Relaxed structures: AsF4

In AsF4, every As atom was replaced by P, Sb or Bi. Each began in the structure of AsF4, and the atoms and the lattice relaxed within its symmetry.

AsF4 (P1), relaxed in r2SCAN+D3(BJ) (VASP):
10
Lattice="1.6387 0.391 4.3906 -0.9322 4.6196 0.44 -5.1507 0.3776 4.3361" pbc="T T T"
F -1.688 2.253 3.239
F -0.114 4.794 3.308
F -3.358 3.963 3.649
F -4.07 1.58 3.711
As -2.689 2.669 4.566
As 0.565 4.89 4.89
F 0.507 1.56 4.993
F -1.471 3.632 5.341
F -2.254 1.228 5.384
F -3.863 2.99 5.792

AsF4 (P1), relaxed in rev-vdW-DF2 (VASP):
10
Lattice="1.6242 0.3635 4.4367 -0.9604 4.6598 0.4257 -5.2645 0.3659 4.4397" pbc="T T T"
F -1.747 2.231 3.305
F -0.184 4.796 3.294
F -3.447 3.969 3.694
F -4.154 1.542 3.798
As -2.774 2.666 4.641
As 0.475 4.884 4.916
F 0.476 1.573 5.03
F -1.53 3.669 5.414
F -2.313 1.232 5.508
F -3.96 3.022 5.886

PF4 (P1), relaxed in r2SCAN+D3(BJ) (VASP):
10
Lattice="1.8248 1.1174 4.1949 -0.255 4.6821 0.8654 -5.6228 -0.0879 4.1947" pbc="T T T"
P -0.005 0.129 0.392
F -1.739 2.38 2.973
F -3.418 3.614 3.798
P -2.226 2.857 4.409
F -5.303 1.588 4.503
F -0.935 3.69 4.561
F -2.398 1.367 4.801
F 0.388 1.399 5.247
F -2.666 3.262 5.876
F -4.304 0.993 7.292

PF4 (P1), relaxed in rev-vdW-DF2 (VASP):
10
Lattice="1.8866 1.1189 4.2577 -0.237 4.752 0.8498 -5.7297 -0.1371 4.2353" pbc="T T T"
P -0.001 0.096 0.37
F -1.745 2.395 3.016
F 1.334 1.052 3.131
F -3.453 3.641 3.814
F -5.368 1.518 4.5
P -2.251 2.885 4.458
F -0.943 3.722 4.63
F -2.406 1.383 4.877
F 0.457 1.407 5.332
F -2.728 3.314 5.925

SbF4 (P1), relaxed in r2SCAN+D3(BJ) (VASP):
10
Lattice="1.7784 0.4615 4.3215 -0.9699 4.6542 0.4786 -5.5262 0.3969 4.2335" pbc="T T T"
F -1.803 2.36 3.022
F -0.123 4.83 3.087
F -3.654 4.152 3.556
F -4.332 1.572 3.777
Sb -2.913 2.709 4.495
F 0.556 1.647 4.868
Sb 0.515 4.702 4.899
F -1.484 3.838 5.206
F -2.239 1.243 5.424
F -4.023 3.165 5.94

SbF4 (P1), relaxed in rev-vdW-DF2 (VASP):
10
Lattice="1.7782 0.512 4.4354 -1.0149 4.634 0.5675 -5.6747 0.4789 4.4011" pbc="T T T"
F -1.855 2.392 3.198
F -0.124 4.778 3.347
F -3.697 4.233 3.675
F -4.441 1.602 3.895
Sb -3.024 2.76 4.655
F 0.533 1.805 4.988
Sb 0.428 4.764 5.211
F -1.611 3.896 5.46
F -2.368 1.286 5.624
F -4.232 3.215 6.055

BiF4 (P1), unstable to distortion according to a learned potential, relaxed in r2SCAN+D3(BJ) (VASP):
10
Lattice="2.2783 -0.3878 3.9513 -0.9006 4.4524 -0.5608 -6.1669 -0.8102 3.4767" pbc="T T T"
F -0.338 3.374 1.343
F -1.869 0.744 2.015
F -3.761 2.903 2.463
F 0.947 1.416 3.167
Bi 0.696 3.554 3.222
Bi -2.96 1.454 3.546
F -4.658 0.377 3.587
F -1.365 2.747 3.81
F -2.057 0.308 4.882
F -3.788 2.429 5.175

BiF4 (started in P1), unstable to distortion according to a learned potential, relaxed in rev-vdW-DF2 (VASP) (doubtful: it relaxed to a cell whose proportions differ from the given one's by over 8%):
{"group": "Amm2", "cell": {"a": 7.199, "b": 7.379, "c": 5.573}, "sites": [["Bi", "2a", 0, 0, 0.8786], ["Bi", "2b", 0.5, 0, 0.4726], ["F", "4c", 0.2732, 0, 0.2555], ["F", "4c", 0.3038, 0, 0.7524], ["F", "4d", 0, 0.2052, 0.6002], ["F", "4e", 0.5, 0.2306, 0.0108]]}

PF4 (P1), held on the lattice of AsF4, relaxed in r2SCAN+D3(BJ) (VASP):
10
Lattice="1.6436 0.3948 4.3933 -0.933 4.6216 0.4434 -5.1399 0.3846 4.3287" pbc="T T T"
F -0.291 4.863 3.373
F -1.692 2.279 3.463
F -3.107 3.91 3.787
P 1.546 0.433 4.204
P -2.537 2.759 4.695
F 0.606 1.422 4.983
F -2.403 1.302 5.282
F -1.471 3.497 5.514
F -3.78 2.967 5.639
F -2.662 1.963 7.883

PF4 (P1), held on the lattice of AsF4, relaxed in rev-vdW-DF2 (VASP):
10
Lattice="1.6243 0.3633 4.4367 -0.9602 4.66 0.4254 -5.2641 0.3656 4.4394" pbc="T T T"
F -0.34 4.85 3.366
F -1.786 2.26 3.527
F -3.216 3.911 3.85
P 1.521 0.392 4.244
P -2.632 2.757 4.775
F 0.571 1.422 5.004
F -2.486 1.295 5.388
F -1.544 3.514 5.583
F -3.877 2.984 5.743
F -2.783 1.9 8.015
